Monoclinic Ba8AuN2 from first principles

The starting structure is a calculated one from the Alexandria database (agm003516186).

Method
Structure relaxed by r2SCAN in our DFT code. Relaxed separately: PBEsol (our DFT code), the hybrid HSE06 (our DFT code) and the hybrid HSEsol (our DFT code).

Computing times, on virtual CPUs of a shared AMD EPYC server
Method | k-points | One run
r2SCAN (our DFT code) | 4×4×5 | 72 s on 2 CPUs
r2SCAN (GPAW) | 4×4×5 | not given
PBEsol (our DFT code) | 4×4×5 | 85 s on 1 CPU
r2SCAN+SOC (our DFT code) | 4×4×5 | 65 s on 6 CPUs
HSE06 (our DFT code) | 4×4×5 | 77 s on 8 CPUs
HSEsol (our DFT code) | 4×4×5 | 66 s on 8 CPUs
One run is the wall time to compute the 11-atom cell from scratch, at fixed geometry with those k-points, plus any analysis of its bands, orbitals and charges, which differs between methods.

HSE06 tends to make a metal's bands too wide and its moments too large, so a GGA is often nearer to measurement. HSEsol tends to make a metal's bands too wide and its moments too large, so a GGA is often nearer to measurement. HSEsol is HSE06's screened hybrid on PBEsol in place of PBE. The density of states is a broadened average over interpolated bands, and can be 20% or more from the value at the Fermi level itself. The k-mesh alone can make changes of about 3% in the density of states, so its trend here is hardly resolved.

Properties
Method | Formation energy (eV/atom) | Bulk modulus (GPa) | Density of states within 0.4 eV of E_F (states/eV per atom) | Shear modulus (GPa)
r2SCAN | −0.451 | n/a | 0.85 | n/a
PBEsol | −0.385 | 8 | 0.94 | 3
HSE06 | −0.379 | 8 | 0.71 | 3
HSEsol | n/a | 8 | 0.71 | 3

In GPAW, r2SCAN gives a formation energy of −0.405 eV/atom. r2SCAN in the program VASP has no result, as it relaxes the crystal to another structure. OFR2 in the program VASP has no result, as it failed a test of convergence.

Stability
At 0 K, PBEsol finds no imaginary vibration at the zone centre.

Structure
The crystal is monoclinic (C2/m). Its primitive cell in POSCAR format:
Ba8AuN2
1.0
7.9853 -5.0803 0.0407
7.9853 5.0803 0.0407
-0.3814 0 7.4538
N Ba Au
2 8 1
Direct
0.1762 0.1762 0.6475
0.8238 0.8238 0.3525
0.1616 0.1616 0.3108
0.8384 0.8384 0.6892
0.3238 0.3238 0.7462
0.6762 0.6762 0.2538
0.904 0.3088 0.7569
0.096 0.6912 0.2431
0.6912 0.096 0.2431
0.3088 0.904 0.7569
0 0 0